Crystal record: NaLiBi2Hf4O12 (Pm)

This crystal was built from NaLiLa2Ti4O12 (P1) by replacing Ti by Hf, then replacing La by Bi.

We optimised the atoms and lattice with plane-wave r2SCAN in VASP, keeping the symmetry. For comparison we relaxed it with PBEsol (VASP) and the machine-learned potential MACE-MPA-0.

Computing times, on virtual CPUs of a shared Intel Xeon server
Method | k-points | One run
r2SCAN (VASP) | 4×4×3 | not given
PBEsol (VASP) | 4×4×3 | not given
MS2 (GPAW) | 4×4×3 | 43 min on 8 CPUs
MACE-MPA-0 | n/a | under 1 s on 1 CPU
One run is the wall time to compute the 20-atom cell from scratch, at fixed geometry with those k-points, plus any analysis of its bands, orbitals and charges, which differs between methods.

An atom moved by 0.9 Å as the cell relaxed, so its bonds may not be those that it was built with. Spin-orbit coupling is left out of the properties listed below, though the crystal holds Bi.

data_NaLiBi2Hf4O12
_symmetry_space_group_name_H-M 'Pm'
_symmetry_Int_Tables_number 6
_cell_length_a 5.572
_cell_length_b 7.982
_cell_length_c 5.767
_cell_angle_alpha 90
_cell_angle_beta 90.03
_cell_angle_gamma 90
loop_
_atom_site_label
_atom_site_fract_x
_atom_site_fract_y
_atom_site_fract_z
Li1 0.9876 0.5 0.3858
O1 0.7816 0.1899 0.727
O2 0.9071 0.5 0.0091
O3 0.3082 0.2908 0.8105
O4 0.2147 0.3144 0.2903
O5 0.4042 0 0.5328
O6 0.6168 0.5 0.4676
O7 0.6989 0.2028 0.2078
O8 0.096 0 0.0437
Na1 0.9841 0 0.4657
Hf1 0.0001 0.2486 0.9978
Hf2 0.499 0.2511 0.5058
Bi1 0.5179 0 0.9512
Bi2 0.4813 0.5 0.0655

Property | r2SCAN | PBEsol | MACE-MPA-0
Band gap (eV) | 3.95 | 3.44 | n/a
Formation energy (eV/atom) | −2.964 | −2.793 | −2.847
Volume per atom (Å³) | 12.82 | 12.75 | 13.20
Bulk modulus (GPa) | n/a | n/a | 138
Harmonic-mean electron mass (m_e) | 0.885 | 0.865 | n/a

In r2SCAN the gap is indirect; the valence edge is mainly O p and Bi s.

At 0 K, MACE-MPA-0 finds a vibration that is very soft or unstable.